Computed properties of Li2CdSiS2Se2 (Fmm2)

Li2CdSiS2Se2 was modelled from Cu2CdSiS2Se2 (Fmm2) by replacing Cu by Li.

How was it computed?
PBEsol: plane-wave DFT (VASP), gave the structure
HSE06: hybrid DFT (VASP), relaxed for itself
MACE-MPA-0: machine-learned potential, relaxed for itself

Computing times, on virtual CPUs of a shared Intel Xeon server
Method | k-points | One run
PBEsol (VASP) | 6×6×6 | 2.2 min on 1 CPU
r2SCAN (VASP) | 6×6×6 | 2.5 min on 6 CPUs
OFR2 (VASP) | 6×6×6 | 3.8 min on 2 CPUs
r2SCAN0 (VASP) | 3×3×3 | 2.3 min on 8 CPUs
HSE06 (VASP) | 3×3×3 | 2 min on 12 CPUs
MACE-MPA-0 | n/a | under 1 s on 1 CPU
One run is the wall time to compute the 8-atom cell from scratch, at fixed geometry with those k-points, plus any analysis of its bands, orbitals and charges, which differs between methods. Semilocal runs correct the energies, forces and stresses of HSE06 (VASP) for a coarse k-mesh, and a single run's time leaves them out.

The formation energy's elemental references include the S8 molecule. The HSE06 k-mesh is coarse, which can put its gap about 0.1 eV off.

Where are the atoms?
The crystal is orthorhombic (Fmm2). Its primitive cell in POSCAR format:
Li2CdSiS2Se2
1.0
0 3.992 5.6008
3.8923 0 5.6008
3.8923 3.992 0
Si S Li Se Cd
1 2 2 2 1
Direct
0.2687 0.2687 0.7313
0.6034 0.1683 0.3966
0.1683 0.6034 0.8317
0.5022 0.5022 0.9978
0.0022 0.0022 0.4978
0.3621 0.9188 0.0812
0.9188 0.3621 0.6379
0.7658 0.7658 0.2342

What does the calculation predict?
Property | PBEsol | HSE06 | MACE-MPA-0
Band gap (eV) | 1.83 | 2.96 | n/a
Formation energy (eV/atom) | −0.886 | −1.005 | −0.894
Volume per atom (Å³) | 21.76 | 22.16 | 22.77
Mean static permittivity | 8.3 | n/a | n/a
Bulk modulus (GPa) | 41 | n/a | 35
Harmonic-mean electron mass (m_e) | 0.223 | 0.241 | n/a

In PBEsol the gap is indirect; the valence edge is mainly Se p. r2SCAN0 typically makes a semiconductor's gap 0.7 eV too wide. The hybrid r2SCAN0 in the program VASP disagrees on the band gap, giving 3.96 eV.

What is known of its stability?
At 0 K, PBEsol finds no imaginary vibration at the zone centre.